Computed properties of WReS2Se2 (P-3m1)

WReS2Se2 was built from WMoS2Se2 (P-3m1; itself made from WS2 by substitution) by replacing Mo by Re.

Method
The geometry is from PBE+D3(BJ) (VASP, 500 eV cutoff) under symmetry constraints.

Computing times, on virtual CPUs of a shared server
Method | k-points | One run
PBE+D3(BJ) (VASP) | 12×12×1 | not given
rSCAN (GPAW) | 12×12×1 | 8.2 min on 8 CPUs
HSE06 (VASP) | 7×7×1 | not given
One run is the wall time to compute the 12-atom cell from scratch, at fixed geometry with those k-points, plus any analysis of its bands, orbitals and charges, which differs between methods.

A machine-learned potential finds that this structure, once disturbed, distorts and gains at least 25 meV per atom. The density of states is a broadened average over interpolated bands, and can be 20% or more from the value at the Fermi level itself. The formation energy's elemental references include the S8 molecule.

Structure
The crystal is trigonal (P-3m1). Its primitive cell in fractional coordinates:
a, b, c = 3.187, 3.187, 24.947 Å; α, β, γ = 90°, 90°, 120°
S 0.3333 0.6667 0.4419
S 0.6667 0.3333 0.1926
S 0.3333 0.6667 0.8074
S 0.6667 0.3333 0.5581
Se 0.3333 0.6667 0.3099
Se 0.6667 0.3333 0.0608
Se 0.3333 0.6667 0.9392
Se 0.6667 0.3333 0.6901
Re 0.6667 0.3333 0.3822
Re 0.3333 0.6667 0.6178
W 0.3333 0.6667 0.1303
W 0.6667 0.3333 0.8697

Properties
Method | Formation energy (eV/atom) | Volume per atom (Å³) | Density of states within 0.4 eV of E_F (states/eV per atom)
PBE+D3(BJ) | −0.489 | 18.29 | 0.44

It has no band gap in PBE+D3(BJ), and the states at the Fermi level are mainly Re d.